Relaxed structures: Ti4C3N

In Ti4C3N, one Ti atom in 16 (next to 4 C and 2 N) was replaced by V, Zr or Bi. All runs used one cell of 32 atoms, in which the atoms and the lattice relaxed.

V substituting for Ti (next to 4 C and 2 N) in Ti4C3N (Pm-3m), 1 in 16, relaxed in PBEsol (VASP):
{"group": "I4/mmm", "cell": {"a": 8.512, "c": 8.536}, "sites": [["C", "8f", 0.25, 0.25, 0.25], ["C", "8i", 0, 0.2469, 0], ["C", "8j", 0, 0.2502, 0.5], ["N", "4d", 0, 0.5, 0.25], ["N", "4e", 0, 0, 0.2491], ["Ti", "2b", 0, 0, 0.5], ["Ti", "4c", 0, 0.5, 0], ["Ti", "8h", 0.2494, 0.2494, 0], ["Ti", "16n", 0, 0.2491, 0.2496], ["V", "2a", 0, 0, 0]]}

Zr substituting for Ti (next to 4 C and 2 N) in Ti4C3N (Pm-3m), 1 in 16, relaxed in PBEsol (VASP):
{"group": "I4/mmm", "cell": {"a": 8.603, "c": 8.581}, "sites": [["C", "8f", 0.25, 0.25, 0.25], ["C", "8i", 0, 0.2571, 0], ["C", "8j", 0, 0.2498, 0.5], ["N", "4d", 0, 0.5, 0.25], ["N", "4e", 0, 0, 0.2564], ["Ti", "2b", 0, 0, 0.5], ["Ti", "4c", 0, 0.5, 0], ["Ti", "8h", 0.2485, 0.2485, 0.5], ["Ti", "16n", 0, 0.2519, 0.2512], ["Zr", "2a", 0, 0, 0]]}

Bi substituting for Ti (next to 4 C and 2 N) in Ti4C3N (Pm-3m), 1 in 16, relaxed in PBEsol (VASP):
{"group": "I4/mmm", "cell": {"a": 8.669, "c": 8.645}, "sites": [["Bi", "2a", 0, 0, 0], ["C", "8f", 0.25, 0.25, 0.25], ["C", "8i", 0, 0.2644, 0], ["C", "8j", 0, 0.2494, 0.5], ["N", "4d", 0, 0.5, 0.25], ["N", "4e", 0, 0, 0.2646], ["Ti", "2b", 0, 0, 0.5], ["Ti", "4c", 0, 0.5, 0], ["Ti", "8h", 0.2469, 0.2469, 0.5], ["Ti", "16n", 0, 0.2543, 0.2534]]}
